Relaxed structures: YTlP2Se6

The amount of Cl in YTlP2Se6 was varied, by putting it in place of one Se atom (site 6 of 6) in cells of 40 and 20 atoms. In each cell the atoms and the lattice relaxed.

YTlP2Se6 (P21), relaxed in HSE06:
{"group": "P2_1", "cell": {"a": 6.8, "b": 7.606, "c": 10.625, "beta": 92.68}, "sites": [["P", "2a", 0.1788, 0.2903, 0.8305], ["P", "2a", 0.3012, 0.5074, 0.7162], ["Se", "2a", 0.0919, 0.7186, 0.7377], ["Se", "2a", 0.1015, 0.6982, 0.249], ["Se", "2a", 0.129, 0.4136, 0.0152], ["Se", "2a", 0.3378, 0.4145, 0.5292], ["Se", "2a", 0.4147, 0.0911, 0.8361], ["Se", "2a", 0.4396, 0.086, 0.1626], ["Tl", "2a", 0.184, 0.9942, 0.4974], ["Y", "2a", 0.2828, 0.7777, 0.9979]]}

Cl substituting for Se (site 6 of 6) in YTlP2Se6 (P21), 4.17% Cl, spin-polarized, relaxed in r2SCAN:
40
Lattice="-6.8233 7.6202 -0.1139 -6.7329 -7.5392 -0.0774 6.7273 -0.0638 10.5881" pbc="T T T"
Se -7.62 -0.575 -0.107
Se -5.884 -4.387 0.024
Y -1.938 2.152 0.004
Se -6.023 3.184 0.081
Cl -10.82 0.631 1.132
Se -2.894 -3.097 1.688
Se -2.966 4.499 1.707
P -8.07 -1.559 1.848
P -1.287 -1.574 1.759
Se -3.898 0.691 1.766
Se -6.231 5.368 2.49
Se -6.177 -2.344 2.592
Se -0.69 1.678 2.723
Se -7.736 1.736 2.78
P -2.138 0.093 3.003
P -8.897 -0.028 3.29
Se -2.395 -0.605 5.009
Tl -5.557 0.105 5.021
Tl 1.28 -0.113 5.203
Se -8.828 -0.794 5.283
Se -4.451 3.305 5.301
Se -4.301 -4.543 5.436
Tl -1.163 -3.71 5.382
Tl -1.191 3.598 5.351
P -4.715 3.936 7.328
P -4.641 -3.762 7.397
Se -6.072 -2.144 7.567
Se -0.63 -6.069 7.809
Se 0.681 -2.073 7.755
Se -0.64 1.385 7.865
Se -3.966 0.723 8.433
P -5.57 2.242 8.514
Se -2.969 4.458 8.619
Se -2.923 -3.125 8.678
P 1.202 2.143 8.739
Se 2.838 0.66 8.837
Y -4.908 -1.621 10.313
Se 5.837 -0.699 10.371
Y -2.123 2.034 10.43
Y 1.895 -1.703 10.517

Cl substituting for Se (site 6 of 6) in YTlP2Se6 (P21), 4.17% Cl, spin-polarized, relaxed in PBEsol:
40
Lattice="-6.6916 7.4557 -0.1443 -6.6165 -7.389 -0.1244 6.6678 -0.0449 10.3712" pbc="T T T"
Se -5.779 -4.274 0.032
Y -1.913 2.125 -0.014
Se -5.89 3.121 0.085
Cl -10.648 0.638 1.081
Se -2.912 -3.07 1.676
P -1.283 -1.565 1.734
Se -3.881 0.712 1.714
Se -2.973 4.362 1.679
P -7.968 -1.527 1.788
Se -6.083 5.203 2.434
Se -6.058 -2.319 2.528
Se -7.568 1.706 2.674
Se -0.662 1.672 2.673
P -2.125 0.093 2.972
P -8.83 -0.009 3.225
Tl -5.488 0.107 4.79
Se -2.395 -0.622 4.978
Tl 1.293 -0.083 5.033
Se -4.291 3.21 5.05
Se -4.155 -4.455 5.154
Se -8.593 -0.805 5.215
Tl -1.104 3.53 5.248
Tl -1.077 -3.628 5.255
P -4.479 -3.667 7.125
P -4.542 3.865 7.081
Se -5.916 -2.048 7.325
Se -0.573 -5.985 7.585
Se 0.71 -1.98 7.554
Se -0.587 1.323 7.639
Se -3.764 0.675 8.186
P -5.382 2.185 8.274
Se -2.747 -3.022 8.402
Se -2.793 4.402 8.379
P 1.266 2.092 8.51
Se 2.919 0.624 8.579
Y -4.727 -1.566 10.028
Se 5.785 -0.663 10.12
Se -0.835 -0.612 10.18
Y -2.028 2.024 10.177
Y 1.936 -1.623 10.272

Cl substituting for Se (site 6 of 6) in YTlP2Se6 (P21), 4.17% Cl, spin-polarized, relaxed in HSE06:
40
Lattice="-6.8244 7.6256 -0.0448 -6.7236 -7.5348 0.004 6.6038 -0.0773 10.7173" pbc="T T T"
Y -1.935 2.158 0.025
Se -5.865 -4.387 0.091
Se -6.013 3.195 0.151
Cl -10.779 0.635 1.236
Se -2.875 -3.078 1.72
Se -9.678 -3.019 1.731
P -1.272 -1.561 1.765
Se -3.87 0.689 1.787
P -8.046 -1.547 1.919
Se -6.21 5.392 2.541
Se -6.149 -2.331 2.638
Se -0.677 1.695 2.723
Se -7.712 1.748 2.861
P -2.108 0.1 3.001
P -8.85 -0.026 3.356
Se -2.339 -0.583 5.017
Tl -5.54 0.067 5.209
Se -8.777 -0.783 5.347
Tl 1.239 -0.198 5.355
Tl -1.272 3.538 5.435
Tl -1.268 -3.774 5.484
Se -4.591 3.324 5.57
Se -4.455 -4.55 5.717
P -4.86 3.931 7.603
P -4.784 -3.771 7.682
Se -6.208 -2.153 7.842
Se -0.776 -6.063 8.036
Se 0.535 -2.09 7.952
Se -0.793 1.401 8.093
Se -4.105 0.727 8.676
P -5.704 2.241 8.779
Se -3.071 -3.135 8.944
P 1.062 2.142 8.94
Se -3.123 4.457 8.88
Se 2.691 0.658 9.015
Se 5.703 -0.704 10.508
Y -5.035 -1.621 10.573
Y 1.764 -1.713 10.7
Se -1.015 -0.638 10.689
Y -2.241 2.034 10.658

Cl substituting for Se (site 6 of 6) in YTlP2Se6 (P21), 8.33% Cl, relaxed in r2SCAN:
20
Lattice="6.7327 -0.1147 0.3574 -0.1279 7.5021 0.0023 0.37 0.0161 10.6197" pbc="T T T"
Se 0.691 3.124 0.173
Y 4.604 1.981 0.254
Cl 2.632 0.526 1.526
Se 3.608 4.351 1.947
P 5.23 5.829 2.257
Se 0.414 5.164 2.619
Se 5.66 1.621 3.166
P 4.476 7.333 3.847
Tl 1.476 0.017 4.75
Se 2.756 3.12 5.634
Se 5.164 6.692 5.781
Tl 5.947 3.506 5.896
P 2.434 3.843 7.632
Se 1.033 5.489 7.792
Se 6.47 1.303 8.352
Se 3.225 0.705 8.831
P 1.58 2.173 8.854
Se 4.151 4.399 8.964
Y 2.143 5.908 10.599
Se 6.058 6.826 10.918

Cl substituting for Se (site 6 of 6) in YTlP2Se6 (P21), 8.33% Cl, relaxed in PBEsol:
20
Lattice="6.6127 -0.1056 0.3668 -0.1191 7.3513 0.0218 0.3931 0.0444 10.3489" pbc="T T T"
Se 0.696 3.079 0.229
Y 4.527 1.963 0.263
Cl 2.584 0.539 1.52
Se 3.49 4.225 1.945
P 5.108 5.718 2.27
Se 0.439 5.051 2.611
Se 5.592 1.595 3.122
P 4.309 7.202 3.84
Tl 1.379 0.09 4.632
Se 2.741 3.066 5.395
Tl 5.879 3.449 5.769
Se 5.063 6.535 5.76
P 2.442 3.802 7.4
Se 1.039 5.459 7.577
Se 6.382 1.258 8.126
Se 3.27 0.687 8.569
P 1.612 2.142 8.631
Se 4.17 4.362 8.733
Y 2.167 5.835 10.35
Se 5.979 6.72 10.633

Cl substituting for Se (site 6 of 6) in YTlP2Se6 (P21), 8.33% Cl, relaxed in HSE06:
20
Lattice="6.7002 -0.1102 0.2525 -0.1191 7.499 -0.0606 0.1806 -0.0758 11.005" pbc="T T T"
Se 0.701 3.087 0.145
Se 5.643 6.811 0.181
Cl 2.663 0.51 1.462
Se 3.599 4.359 1.879
P 5.21 5.845 2.14
Se 0.433 5.171 2.566
Se 5.66 1.63 3.123
P 4.509 7.339 3.758
Tl 1.478 0.143 4.453
Se 5.328 6.748 5.653
Se 2.549 3.04 5.989
Tl 5.774 3.434 6.069
P 2.193 3.723 7.994
Se 0.773 5.336 8.17
Se 6.179 1.222 8.649
Se 2.986 0.575 9.168
P 1.357 2.048 9.203
Se 3.908 4.288 9.296
Y 1.919 5.784 10.911
Y 4.757 1.911 11.161
